MgCdTeSe (P4mm)

MgCdTeSe was derived from MgCdTe2 (Amm2; itself made from CdTe by substitution) by making a 2 + 2 superlattice of Te and Se (001) planes.

We optimised the atoms and lattice with plane-wave r2SCAN in VASP, keeping the symmetry. For comparison we relaxed it with PBEsol (VASP) and the machine-learned potential PET-OMAD-S.

Computing times, on virtual CPUs of a shared AMD EPYC server
Method | k-points | One run
r2SCAN (VASP) | 9×9×3 | 3.7 min on 1 CPU
PBEsol (VASP) | 9×9×3 | 1.8 min on 1 CPU
TM (VASP) | 9×9×3 | 5.1 min on 1 CPU
HSE06 (VASP) | 10×10×4 | 32 min on 16 CPUs
PET-OMAD-S | n/a | under 1 s on 1 CPU
One run is the wall time to compute the 8-atom cell from scratch, at fixed geometry with those k-points, plus any analysis of its bands, orbitals and charges, which differs between methods. HSE06 (VASP) takes its exact exchange from every second k-point along each axis.

A machine-learned potential finds that this structure, once disturbed, distorts and gains at least 6 meV per atom. The density of states is a broadened average over interpolated bands, and can be 20% or more from the value at the Fermi level itself.

Method | Formation energy (eV/atom) | Volume per atom (Å³) | Bulk modulus (GPa) | Density of states within 0.4 eV of E_F (states/eV per atom)
r2SCAN | −0.829 | 24.82 | n/a | 0.11
PBEsol | −0.667 | 24.14 | n/a | 0.20
PET-OMAD-S | −0.672 | 24.07 | 55 | n/a

It has no band gap in r2SCAN. It has none in HSE06 either.

At 0 K, PET-OMAD-S finds no imaginary vibration in a supercell of 32 atoms.

data_MgCdTeSe
_symmetry_space_group_name_H-M 'P4mm'
_symmetry_Int_Tables_number 99
_cell_length_a 4.121
_cell_length_b 4.121
_cell_length_c 11.69
_cell_angle_alpha 90
_cell_angle_beta 90
_cell_angle_gamma 90
loop_
_atom_site_label
_atom_site_fract_x
_atom_site_fract_y
_atom_site_fract_z
Mg1 0 0 0.237
Mg2 0 0 0.7768
Cd1 0.5 0.5 0.0069
Cd2 0.5 0.5 0.484
Se1 0 0 0.007
Te1 0 0 0.4928
Se2 0.5 0.5 0.2411
Te2 0.5 0.5 0.7544